Relaxed structures: MgB2S4

Films of MgB2S4 were cut with (100) or (101) faces. Each has the bulk's composition, and bare surfaces. Indices refer to the conventional cell of the ordered crystal (I4/m). The in-plane lattice was held at the bulk's, and all atoms relaxed.

MgB2S4 (I4/m), relaxed in HSE06 (our DFT code):
{"group": "I4/m", "cell": {"a": 6.875, "c": 5.186}, "sites": [["B", "4d", 0, 0.5, 0.25], ["Mg", "2a", 0, 0, 0], ["S", "8h", 0.137, 0.6549, 0]]}

The (100) surface of MgB2S4 (I4/m), 13.5 Å film, relaxed in HSE06 (our DFT code):
28
Lattice="5.1856 0 0 0 6.8787 0 0 0 25.2062" pbc="T T F"
S 0 6.086 6.105
S 2.593 1.202 6.395
B 1.262 0.025 7.226
B 3.923 0.025 7.226
Mg 2.593 3.305 7.678
S 2.593 5.762 8.066
S 0 0.911 8.411
S 2.593 2.407 9.94
S 0 4.456 9.951
Mg 0 6.873 10.801
B 1.292 3.414 10.938
B 3.894 3.414 10.938
S 0 2.346 11.864
S 2.593 4.381 11.979
S 0 5.937 13.227
S 2.593 1.094 13.342
B 1.301 0.025 14.268
B 3.885 0.025 14.268
Mg 2.593 3.445 14.405
S 0 1.032 15.266
S 2.593 5.862 15.255
S 2.593 2.528 16.795
S 0 4.556 17.14
Mg 0 0.134 17.528
B 1.33 3.415 17.98
B 3.855 3.415 17.98
S 0 2.237 18.811
S 2.593 4.232 19.101

The (100) surface of MgB2S4 (I4/m), 13.5 Å film, relaxed in PBEsol (Quantum ESPRESSO):
28
Lattice="5.1493 0 0 0 6.7554 0 0 0 25.2062" pbc="T T F"
S 0 5.882 6.252
S 2.575 1.152 6.434
B 1.255 0.015 7.332
B 3.894 0.015 7.332
Mg 2.575 3.236 7.749
S 2.575 5.67 8.243
S 0 0.969 8.474
S 0 4.365 9.923
S 2.575 2.291 9.993
Mg 0 6.747 10.84
B 1.283 3.352 10.955
B 3.866 3.352 10.955
S 0 2.317 11.934
S 2.575 4.37 11.963
S 0 5.764 13.244
S 2.575 1.06 13.272
B 1.292 0.025 14.251
B 3.858 0.025 14.251
Mg 2.575 3.386 14.366
S 0 1.086 15.213
S 2.575 5.768 15.283
S 2.575 2.409 16.732
S 0 4.463 16.964
Mg 0 0.142 17.457
B 1.32 3.363 17.874
B 3.83 3.363 17.874
S 0 2.226 18.773
S 2.575 4.251 18.955

The (100) surface of MgB2S4 (I4/m), 13.5 Å film, relaxed in r2SCAN (our DFT code):
28
Lattice="5.1935 0 0 0 6.8633 0 0 0 25.2062" pbc="T T F"
S 0 6.041 6.135
S 2.597 1.193 6.39
B 1.263 0.019 7.244
B 3.93 0.019 7.244
Mg 2.597 3.292 7.685
S 2.597 5.746 8.106
S 0 0.932 8.424
S 2.597 2.38 9.943
S 0 4.447 9.932
Mg 0 6.856 10.81
B 1.294 3.407 10.935
B 3.9 3.407 10.935
S 0 2.345 11.879
S 2.597 4.392 11.97
S 0 5.903 13.236
S 2.597 1.087 13.327
B 1.303 0.025 14.272
B 3.89 0.025 14.272
Mg 2.597 3.439 14.396
S 0 1.052 15.264
S 2.597 5.848 15.275
S 2.597 2.5 16.783
S 0 4.549 17.1
Mg 0 0.139 17.521
B 1.334 3.412 17.962
B 3.86 3.412 17.962
S 0 2.238 18.816
S 2.597 4.254 19.071

The (100) surface of MgB2S4 (I4/m), 13.5 Å film, relaxed in r2SCAN+D3(BJ)-ATM (our DFT code):
28
Lattice="5.1747 0 0 0 6.7989 0 0 0 25.2062" pbc="T T F"
S 0 5.95 6.198
S 2.587 1.181 6.413
B 1.259 0.022 7.29
B 3.915 0.022 7.29
Mg 2.587 3.267 7.718
S 2.587 5.704 8.179
S 0 0.953 8.452
S 0 4.407 9.93
S 2.587 2.337 9.965
Mg 0 6.794 10.827
B 1.289 3.378 10.944
B 3.885 3.378 10.944
S 0 2.329 11.903
S 2.587 4.375 11.967
S 0 5.823 13.239
S 2.587 1.07 13.303
B 1.298 0.022 14.262
B 3.877 0.022 14.262
Mg 2.587 3.404 14.379
S 0 1.062 15.241
S 2.587 5.791 15.277
S 2.587 2.446 16.754
S 0 4.495 17.027
Mg 0 0.133 17.488
B 1.328 3.378 17.917
B 3.847 3.378 17.917
S 0 2.218 18.793
S 2.587 4.248 19.009

The (101) surface of MgB2S4 (I4/m), 12.3 Å film, relaxed in HSE06 (our DFT code):
21
Lattice="5.5118 0.0101 0 -1.2294 5.373 0 0 0 24.0345" pbc="T T F"
S 1.066 2.543 6.381
B 0.325 3.867 7.243
S 4.041 4.321 7.278
Mg 2.995 2.062 7.827
S 0.955 5.033 8.549
B -0.945 5.198 8.914
S 5.054 1.556 9.299
S 4.007 4.401 10.572
B 4.532 0.775 10.973
S 2.678 0.902 11.468
Mg 0.562 3.948 12.017
S -0.324 1.621 12.567
B 3.334 1.757 13.062
S 2.629 3.504 13.462
S 2.812 0.977 14.735
B 2.069 2.697 15.12
S 0.169 2.862 15.485
Mg 4.871 0.471 16.207
S 2.595 3.584 16.756
B 0.8 4.028 16.792
S 0.058 5.353 17.654

The (101) surface of MgB2S4 (I4/m), 12.3 Å film, relaxed in PBEsol (Quantum ESPRESSO):
21
Lattice="5.4264 -0.0008 0 -1.2208 5.2873 0 0 0 24.0345" pbc="T T F"
S 1.041 2.426 6.416
B 0.326 3.771 7.274
S 3.967 4.275 7.283
Mg 2.947 2.029 7.919
S 0.99 4.896 8.61
B -0.914 5.108 8.938
S 5.039 1.558 9.343
S 3.904 4.27 10.572
B 4.471 0.748 10.986
S 2.605 0.924 11.429
Mg 0.546 3.882 12.017
S -0.293 1.553 12.606
B 3.268 1.728 13.049
S 2.614 3.493 13.462
S 2.7 0.917 14.692
B 2.006 2.656 15.096
S 0.101 2.868 15.424
Mg 4.792 0.447 16.115
S 2.551 3.488 16.751
B 0.766 3.993 16.761
S 1.271 0.051 17.618

The (101) surface of MgB2S4 (I4/m), 12.3 Å film, relaxed in r2SCAN (our DFT code):
21
Lattice="5.5041 0.0064 0 -1.2313 5.3646 0 0 0 24.0345" pbc="T T F"
S 1.049 2.518 6.368
B 0.317 3.852 7.226
S 4.022 4.312 7.264
Mg 2.986 2.05 7.826
S 0.964 5.012 8.541
B -0.945 5.187 8.909
S 5.059 1.559 9.299
S 3.991 4.375 10.569
B 4.528 0.769 10.972
S 2.663 0.908 11.456
Mg 0.559 3.941 12.017
S -0.315 1.609 12.579
B 3.325 1.754 13.062
S 2.63 3.513 13.466
S 2.794 0.964 14.735
B 2.062 2.695 15.126
S 0.154 2.87 15.494
Mg 4.867 0.473 16.209
S 2.599 3.575 16.771
B 0.801 4.029 16.809
S 0.068 5.363 17.667

The (101) surface of MgB2S4 (I4/m), 12.3 Å film, relaxed in r2SCAN+D3(BJ)-ATM (our DFT code):
21
Lattice="5.4597 0.0006 0 -1.2269 5.32 0 0 0 24.0345" pbc="T T F"
S 1.045 2.47 6.376
B 0.321 3.806 7.235
S 3.988 4.279 7.27
Mg 2.966 2.023 7.857
S 0.975 4.945 8.563
B -0.931 5.136 8.921
S 5.043 1.551 9.317
S 3.945 4.313 10.571
B 4.496 0.755 10.978
S 2.631 0.911 11.443
Mg 0.55 3.906 12.017
S -0.304 1.582 12.591
B 3.291 1.738 13.056
S 2.615 3.5 13.464
S 2.743 0.942 14.717
B 2.031 2.676 15.114
S 0.125 2.868 15.471
Mg 4.821 0.47 16.178
S 2.572 3.534 16.765
B 0.779 4.007 16.8
S 1.282 0.023 17.659
